Relaxed structures: LuAg4

In LuAg4, every Ag atom was replaced by Li, Cu, Zn or Pd. Each began in the structure of LuAg4, and the atoms and the lattice relaxed within its symmetry.

LuAg4 (I4/m), relaxed in r2SCAN (our DFT code):
{"group": "I4/m", "cell": {"a": 6.699, "c": 4.146}, "sites": [["Ag", "8h", 0.0973, 0.6963, 0.5], ["Lu", "2a", 0, 0, 0]]}

LuAg4 (I4/m), relaxed in PBEsol (our DFT code):
{"group": "I4/m", "cell": {"a": 6.621, "c": 4.115}, "sites": [["Ag", "8h", 0.0972, 0.6963, 0.5], ["Lu", "2a", 0, 0, 0]]}

LuAg4 (I4/m), relaxed in BEEF-vdW (VASP):
{"group": "I4/m", "cell": {"a": 6.847, "c": 4.236}, "sites": [["Ag", "8h", 0.0973, 0.6971, 0.5], ["Lu", "2a", 0, 0, 0]]}

LuAg4 (I4/m), relaxed in r2SCAN+rVV10 (our DFT code):
{"group": "I4/m", "cell": {"a": 6.656, "c": 4.121}, "sites": [["Ag", "8h", 0.0974, 0.6963, 0.5], ["Lu", "2a", 0, 0, 0]]}

LuAg4 (I4/m), relaxed in HSE06 (our DFT code):
{"group": "I4/m", "cell": {"a": 6.75, "c": 4.197}, "sites": [["Ag", "8h", 0.0967, 0.6959, 0.5], ["Lu", "2a", 0, 0, 0]]}

LuAg4 (I4/m), relaxed in HSE03 (our DFT code):
{"group": "I4/m", "cell": {"a": 6.753, "c": 4.206}, "sites": [["Ag", "8h", 0.0964, 0.6961, 0.5], ["Lu", "2a", 0, 0, 0]]}

LuLi4 (I4/m), relaxed in r2SCAN (our DFT code):
{"group": "I4/m", "cell": {"a": 8.128, "c": 3.312}, "sites": [["Li", "8h", 0.1257, 0.6731, 0.5], ["Lu", "2a", 0, 0, 0]]}

LuLi4 (I4/m), relaxed in PBEsol (our DFT code):
{"group": "I4/m", "cell": {"a": 8.005, "c": 3.276}, "sites": [["Li", "8h", 0.1241, 0.6741, 0.5], ["Lu", "2a", 0, 0, 0]]}

LuLi4 (I4/m), relaxed in BEEF-vdW (VASP):
{"group": "I4/m", "cell": {"a": 7.969, "c": 3.325}, "sites": [["Li", "8h", 0.1234, 0.6725, 0.5], ["Lu", "2a", 0, 0, 0]]}

LuLi4 (I4/m), relaxed in r2SCAN+rVV10 (our DFT code):
{"group": "I4/m", "cell": {"a": 8.109, "c": 3.302}, "sites": [["Li", "8h", 0.1258, 0.6729, 0.5], ["Lu", "2a", 0, 0, 0]]}

LuLi4 (I4/m), relaxed in HSE03 (our DFT code):
{"group": "I4/m", "cell": {"a": 8.064, "c": 3.402}, "sites": [["Li", "8h", 0.125, 0.6732, 0.5], ["Lu", "2a", 0, 0, 0]]}

LuCu4 (I4/m), unstable to distortion according to a learned potential, relaxed in PBEsol (our DFT code):
{"group": "I4/m", "cell": {"a": 5.926, "c": 3.971}, "sites": [["Cu", "8h", 0.0736, 0.691, 0.5], ["Lu", "2a", 0, 0, 0]]}

LuCu4 (I4/m), unstable to distortion according to a learned potential, relaxed in BEEF-vdW (VASP):
{"group": "I4/m", "cell": {"a": 6.058, "c": 4.144}, "sites": [["Cu", "8h", 0.0678, 0.6927, 0.5], ["Lu", "2a", 0, 0, 0]]}

LuCu4 (I4/m), unstable to distortion according to a learned potential, relaxed in r2SCAN+rVV10 (our DFT code):
{"group": "I4/m", "cell": {"a": 5.928, "c": 3.978}, "sites": [["Cu", "8h", 0.0733, 0.6908, 0.5], ["Lu", "2a", 0, 0, 0]]}

LuCu4 (I4/m), unstable to distortion according to a learned potential, relaxed in HSE03 (our DFT code):
{"group": "I4/m", "cell": {"a": 6.04, "c": 4.09}, "sites": [["Cu", "8h", 0.0699, 0.6912, 0.5], ["Lu", "2a", 0, 0, 0]]}

LuZn4 (I4/mmm), relaxed in PBEsol (our DFT code):
{"group": "I4/mmm", "cell": {"a": 6.057, "c": 4.429}, "sites": [["Lu", "2a", 0, 0, 0], ["Zn", "8j", 0, 0.3025, 0.5]]}

LuZn4 (I4/mmm), relaxed in BEEF-vdW (VASP):
{"group": "I4/mmm", "cell": {"a": 6.245, "c": 4.559}, "sites": [["Lu", "2a", 0, 0, 0], ["Zn", "8j", 0, 0.3023, 0.5]]}

LuZn4 (I4/mmm), relaxed in r2SCAN+rVV10 (our DFT code):
{"group": "I4/mmm", "cell": {"a": 6.056, "c": 4.439}, "sites": [["Lu", "2a", 0, 0, 0], ["Zn", "8j", 0, 0.3029, 0.5]]}

LuZn4 (I4/mmm), relaxed in HSE03 (our DFT code):
{"group": "I4/mmm", "cell": {"a": 6.197, "c": 4.545}, "sites": [["Lu", "2a", 0, 0, 0], ["Zn", "8j", 0, 0.3029, 0.5]]}

LuPd4 (I4/m), relaxed in PBEsol (our DFT code):
{"group": "I4/m", "cell": {"a": 6.291, "c": 4.055}, "sites": [["Lu", "2a", 0, 0, 0], ["Pd", "8h", 0.093, 0.6957, 0.5]]}

LuPd4 (I4/m), relaxed in BEEF-vdW (VASP):
{"group": "I4/m", "cell": {"a": 6.452, "c": 4.162}, "sites": [["Lu", "2a", 0, 0, 0], ["Pd", "8h", 0.0939, 0.6963, 0.5]]}

LuPd4 (I4/m), relaxed in r2SCAN+rVV10 (our DFT code):
{"group": "I4/m", "cell": {"a": 6.312, "c": 4.062}, "sites": [["Lu", "2a", 0, 0, 0], ["Pd", "8h", 0.0936, 0.696, 0.5]]}

LuPd4 (I4/m), relaxed in HSE06 (our DFT code):
{"group": "I4/m", "cell": {"a": 6.358, "c": 4.109}, "sites": [["Lu", "2a", 0, 0, 0], ["Pd", "8h", 0.0934, 0.6961, 0.5]]}

LuPd4 (I4/m), relaxed in HSE03 (our DFT code):
{"group": "I4/m", "cell": {"a": 6.361, "c": 4.112}, "sites": [["Lu", "2a", 0, 0, 0], ["Pd", "8h", 0.0934, 0.6961, 0.5]]}

LuCu4 (I4/m), held on the lattice of LuAg4, relaxed in r2SCAN (our DFT code):
{"group": "I4/m", "cell": {"a": 6.699, "c": 4.147}, "sites": [["Cu", "8h", 0.0605, 0.6769, 0.5], ["Lu", "2a", 0, 0, 0]]}

LuCu4 (I4/m), held on the lattice of LuAg4, relaxed in PBEsol (our DFT code):
{"group": "I4/m", "cell": {"a": 6.621, "c": 4.115}, "sites": [["Cu", "8h", 0.0645, 0.6787, 0.5], ["Lu", "2a", 0, 0, 0]]}

LuCu4 (I4/m), held on the lattice of LuAg4, relaxed in BEEF-vdW (VASP):
{"group": "I4/m", "cell": {"a": 6.846, "c": 4.237}, "sites": [["Cu", "8h", 0.0594, 0.6823, 0.5], ["Lu", "2a", 0, 0, 0]]}

LuCu4 (I4/m), held on the lattice of LuAg4, relaxed in r2SCAN+rVV10 (our DFT code):
{"group": "I4/m", "cell": {"a": 6.656, "c": 4.121}, "sites": [["Cu", "8h", 0.0644, 0.6774, 0.5], ["Lu", "2a", 0, 0, 0]]}

LuCu4 (I4/m), held on the lattice of LuAg4, relaxed in HSE03 (our DFT code):
{"group": "I4/m", "cell": {"a": 6.752, "c": 4.205}, "sites": [["Cu", "8h", 0.0635, 0.6798, 0.5], ["Lu", "2a", 0, 0, 0]]}
